Relaxed structures: La2Y3LuO9

One point defect at a time was put into La2Y3LuO9: La-on-Y antisite (site 1 of 3); Y vacancy (site 2 of 3); Lu-on-Y antisite (site 3 of 3). The perfect cell has 30 atoms. Its lattice was held, and the atoms relaxed.

A neutral La-on-Y antisite (site 1 of 3) in La2Y3LuO9 (Cm), 30-atom cell, relaxed in PBE (VASP):
30
Lattice="0 -7.1667 0 7.1605 -1.7917 0.0049 -1.5946 3.5834 8.6568" pbc="T T T"
O 4.537 -5.387 0.041
O 4.541 -1.78 0.079
La 2.443 -5.375 1.195
Y 2.531 -1.791 1.189
La 6.287 -5.362 1.638
La 6.284 -1.804 1.64
O 1.484 -3.453 2.553
O 1.484 -0.127 2.561
O 4.001 -1.784 2.929
O 3.991 -5.382 3.013
O 6.436 -7.163 3.103
O 6.346 -3.587 3.117
Y 1.071 -1.79 4.295
Y 1.077 -5.381 4.398
La 4.425 -0.012 4.435
La 4.411 -3.572 4.452
O 1.906 -3.588 5.423
O 1.927 0.003 5.425
O -0.603 -1.79 5.819
O -0.607 1.79 5.812
O 4.135 -5.375 6.223
O 4.146 -1.791 6.204
Y -0.935 -3.585 7.109
Y -0.929 0.002 7.116
Lu 2.889 -3.598 7.418
Lu 2.927 0.013 7.428
O 0.887 -3.659 8.35
O 0.906 0.076 8.351
O -1.58 -1.786 8.646
O 5.477 -0.005 8.62

A neutral Y vacancy (site 2 of 3) in La2Y3LuO9 (Cm), 30-atom cell, spin-polarized, relaxed in PBE (VASP):
29
Lattice="0 -7.1667 0 7.1605 -1.7917 0.0049 -1.5946 3.5834 8.6568" pbc="T T T"
O 0.093 -5.348 0.015
O 4.596 -1.744 0.146
O 4.487 -5.417 0.151
Y 2.598 -1.779 1.175
Y 2.451 -5.375 1.256
La 6.311 -5.4 1.665
La 6.352 -1.738 1.72
O 1.529 -3.368 2.393
O 1.528 -0.207 2.416
O 3.977 -5.372 2.878
O 3.995 -1.777 2.961
O 6.291 -3.583 3.056
O 6.323 -7.13 3.179
Y 1.04 -1.797 4.148
La 4.305 -3.613 4.382
La 4.308 0.047 4.407
O 2.087 -3.233 5.489
O 2.163 -0.46 5.609
O -0.664 -1.784 5.748
O -0.839 1.784 5.824
O 4.057 -5.327 6.25
O 4.118 -1.844 6.281
Y -0.952 -3.537 7.077
Y -0.835 -0.04 7.107
Lu 2.875 -3.574 7.493
Lu 3.067 -0.01 7.587
O 0.855 -3.602 8.354
O 0.944 0.021 8.375
O 5.339 -0.04 8.484

A neutral Lu-on-Y antisite (site 3 of 3) in La2Y3LuO9 (Cm), 30-atom cell, relaxed in PBE (VASP):
30
Lattice="0 -7.1667 0 7.1605 -1.7917 0.0049 -1.5946 3.5834 8.6568" pbc="T T T"
O 0.051 -1.805 0.008
O 4.506 -5.365 0.091
O 4.507 -1.803 0.079
Y 2.498 -5.371 1.17
Y 2.485 -1.797 1.155
La 6.316 -5.374 1.618
La 6.319 -1.793 1.611
O 1.471 -3.588 2.518
O 1.463 0.004 2.508
O 3.873 -5.374 2.996
O 3.861 -1.792 2.991
O 6.369 -7.17 3.102
O 6.367 -3.58 3.107
Y 1.094 -5.38 4.3
Y 1.096 -1.786 4.299
La 4.407 -3.579 4.441
La 4.41 -0.004 4.442
O 1.902 -3.582 5.434
O 1.954 0 5.394
O -0.568 -1.756 5.822
O -0.571 1.757 5.823
O 4.173 -5.369 6.242
O 4.159 -1.796 6.268
Y -0.871 -3.582 7.088
Lu -0.921 -0.001 7.115
Lu 2.908 -3.58 7.439
Lu 2.878 -0.004 7.424
O 0.905 -3.578 8.411
O 0.878 -0.007 8.379
O -1.591 -1.778 8.643
